Relaxed structures: Hf3Ti2Se6Te4

One point defect at a time was put into Hf3Ti2Se6Te4: Hf vacancy (site 2 of 3); Hf vacancy (site 3 of 3). The perfect cell has 45 atoms. Its lattice was held, and the atoms relaxed.

A neutral Hf vacancy (site 2 of 3) in Hf3Ti2Se6Te4 (P3m1), 45-atom cell, relaxed in PBE+D3(BJ) (VASP):
{"group": "P31m", "cell": {"a": 6.393, "c": 31.309}, "sites": [["Hf", "1a", 0, 0, 0.2073], ["Hf", "1a", 0, 0, 0.9949], ["Hf", "2b", "1/3", "2/3", 0.2073], ["Hf", "2b", "1/3", "2/3", 0.6023], ["Hf", "2b", "1/3", "2/3", 0.9949], ["Se", "3c", 0, 0.324, 0.6494], ["Se", "3c", 0, 0.3333, 0.0463], ["Se", "3c", 0, 0.3334, 0.2573], ["Se", "3c", 0, 0.6653, 0.7409], ["Se", "3c", 0, 0.666, 0.5515], ["Se", "3c", 0, 0.6666, 0.9438], ["Te", "3c", 0, 0.3325, 0.8433], ["Te", "3c", 0, 0.3362, 0.4665], ["Te", "3c", 0, 0.6667, 0.1458], ["Te", "3c", 0, 0.6675, 0.3545], ["Ti", "1a", 0, 0, 0.4103], ["Ti", "1a", 0, 0, 0.7847], ["Ti", "2b", "1/3", "2/3", 0.4102], ["Ti", "2b", "1/3", "2/3", 0.7851]]}

A neutral Hf vacancy (site 3 of 3) in Hf3Ti2Se6Te4 (P3m1), 45-atom cell, relaxed in PBE+D3(BJ) (VASP):
{"group": "P31m", "cell": {"a": 6.393, "c": 31.309}, "sites": [["Hf", "1a", 0, 0, 0.6051], ["Hf", "1a", 0, 0, 0.9888], ["Hf", "2b", "1/3", "2/3", 0.2197], ["Hf", "2b", "1/3", "2/3", 0.6051], ["Hf", "2b", "1/3", "2/3", 0.9897], ["Se", "3c", 0, 0.315, 0.2598], ["Se", "3c", 0, 0.3313, 0.0401], ["Se", "3c", 0, 0.3333, 0.6558], ["Se", "3c", 0, 0.6654, 0.9384], ["Se", "3c", 0, 0.6666, 0.7441], ["Se", "3c", 0, 0.6667, 0.5541], ["Te", "3c", 0, 0.3332, 0.4624], ["Te", "3c", 0, 0.3333, 0.8456], ["Te", "3c", 0, 0.5513, 0.1446], ["Te", "3c", 0, 0.6658, 0.3512], ["Ti", "1a", 0, 0, 0.4067], ["Ti", "1a", 0, 0, 0.7881], ["Ti", "2b", "1/3", "2/3", 0.4068], ["Ti", "2b", "1/3", "2/3", 0.7881]]}
